Relaxed structures: Ge4Si5C3

One point defect at a time was put into Ge4Si5C3: C vacancy (site 2 of 3); Ge-on-C antisite (site 2 of 3). The perfect cell has 36 atoms. Its lattice was held, and the atoms relaxed.

Ge4Si5C3 (P3m1), relaxed in r2SCAN:
{"group": "P3m1", "cell": {"a": 3.504, "c": 18.011}, "sites": [["C", "1a", 0, 0, 0.1521], ["C", "1a", 0, 0, 0.24], ["C", "1b", "1/3", "2/3", 0.4418], ["Ge", "1b", "1/3", "2/3", 0.5538], ["Ge", "1b", "1/3", "2/3", 0.9865], ["Ge", "1c", "2/3", "1/3", 0.2787], ["Ge", "1c", "2/3", "1/3", 0.9238], ["Si", "1a", 0, 0, 0.6112], ["Si", "1a", 0, 0, 0.7395], ["Si", "1b", "1/3", "2/3", 0.1179], ["Si", "1c", "2/3", "1/3", 0.4119], ["Si", "1c", "2/3", "1/3", 0.7928]]}

Ge4Si5C3 (P3m1), relaxed in PBEsol:
{"group": "P3m1", "cell": {"a": 3.417, "c": 18.38}, "sites": [["C", "1a", 0, 0, 0.7596], ["C", "1a", 0, 0, 0.8454], ["C", "1b", "1/3", "2/3", 0.5613], ["Ge", "1b", "1/3", "2/3", 0.0077], ["Ge", "1b", "1/3", "2/3", 0.4517], ["Ge", "1c", "2/3", "1/3", 0.0773], ["Ge", "1c", "2/3", "1/3", 0.721], ["Si", "1a", 0, 0, 0.2638], ["Si", "1a", 0, 0, 0.3879], ["Si", "1b", "1/3", "2/3", 0.8786], ["Si", "1c", "2/3", "1/3", 0.2055], ["Si", "1c", "2/3", "1/3", 0.5903]]}

A neutral C vacancy (site 2 of 3) in Ge4Si5C3 (P3m1), 36-atom cell, relaxed in r2SCAN (doubtful: the result may have an error that comes from the set-up or the analysis):
{"group": "P31m", "cell": {"a": 6.07, "c": 18.011}, "sites": [["C", "1a", 0, 0, 0.8667], ["C", "2b", "1/3", "2/3", 0.7611], ["C", "2b", "1/3", "2/3", 0.8467], ["C", "3c", 0, 0.331, 0.5574], ["Ge", "3c", 0, 0.3318, 0.446], ["Ge", "3c", 0, 0.3398, 0.0121], ["Ge", "3c", 0, 0.6509, 0.7215], ["Ge", "3c", 0, 0.6716, 0.0761], ["Si", "1a", 0, 0, 0.2604], ["Si", "1a", 0, 0, 0.3877], ["Si", "2b", "1/3", "2/3", 0.2597], ["Si", "2b", "1/3", "2/3", 0.3885], ["Si", "3c", 0, 0.3218, 0.8798], ["Si", "3c", 0, 0.6654, 0.5881], ["Si", "3c", 0, 0.6681, 0.2067]]}

A neutral C vacancy (site 2 of 3) in Ge4Si5C3 (P3m1), 36-atom cell, relaxed in PBEsol (doubtful: the result may have an error that comes from the set-up or the analysis):
{"group": "P31m", "cell": {"a": 5.919, "c": 18.38}, "sites": [["C", "1a", 0, 0, 0.1377], ["C", "2b", "1/3", "2/3", 0.1557], ["C", "2b", "1/3", "2/3", 0.2394], ["C", "3c", 0, 0.6684, 0.4394], ["Ge", "3c", 0, 0.3215, 0.9231], ["Ge", "3c", 0, 0.3345, 0.2786], ["Ge", "3c", 0, 0.653, 0.9933], ["Ge", "3c", 0, 0.6688, 0.5484], ["Si", "1a", 0, 0, 0.6132], ["Si", "1a", 0, 0, 0.7369], ["Si", "2b", "1/3", "2/3", 0.6119], ["Si", "2b", "1/3", "2/3", 0.7369], ["Si", "3c", 0, 0.3326, 0.7948], ["Si", "3c", 0, 0.3352, 0.4097], ["Si", "3c", 0, 0.6756, 0.124]]}

A neutral Ge-on-C antisite (site 2 of 3) in Ge4Si5C3 (P3m1), 36-atom cell, relaxed in r2SCAN (doubtful: the result may have an error that comes from the set-up or the analysis):
{"group": "P31m", "cell": {"a": 6.07, "c": 18.011}, "sites": [["C", "1a", 0, 0, 0.8659], ["C", "2b", "1/3", "2/3", 0.7597], ["C", "2b", "1/3", "2/3", 0.8478], ["C", "3c", 0, 0.3314, 0.5558], ["Ge", "1a", 0, 0, 0.7553], ["Ge", "3c", 0, 0.3307, 0.4444], ["Ge", "3c", 0, 0.3387, 0.0159], ["Ge", "3c", 0, 0.6218, 0.7174], ["Ge", "3c", 0, 0.6703, 0.0777], ["Si", "1a", 0, 0, 0.2596], ["Si", "1a", 0, 0, 0.3867], ["Si", "2b", "1/3", "2/3", 0.2606], ["Si", "2b", "1/3", "2/3", 0.3886], ["Si", "3c", 0, 0.3313, 0.8853], ["Si", "3c", 0, 0.6596, 0.5854], ["Si", "3c", 0, 0.6663, 0.2077]]}

A neutral Ge-on-C antisite (site 2 of 3) in Ge4Si5C3 (P3m1), 36-atom cell, relaxed in PBEsol (doubtful: the result may have an error that comes from the set-up or the analysis):
{"group": "P31m", "cell": {"a": 5.919, "c": 18.38}, "sites": [["C", "1a", 0, 0, 0.136], ["C", "2b", "1/3", "2/3", 0.1546], ["C", "2b", "1/3", "2/3", 0.2401], ["C", "3c", 0, 0.6697, 0.4412], ["Ge", "1a", 0, 0, 0.245], ["Ge", "3c", 0, 0.3247, 0.9211], ["Ge", "3c", 0, 0.3817, 0.2834], ["Ge", "3c", 0, 0.6558, 0.9898], ["Ge", "3c", 0, 0.6712, 0.5501], ["Si", "1a", 0, 0, 0.6154], ["Si", "1a", 0, 0, 0.7389], ["Si", "2b", "1/3", "2/3", 0.6117], ["Si", "2b", "1/3", "2/3", 0.7354], ["Si", "3c", 0, 0.3368, 0.7939], ["Si", "3c", 0, 0.3394, 0.4127], ["Si", "3c", 0, 0.667, 0.1182]]}
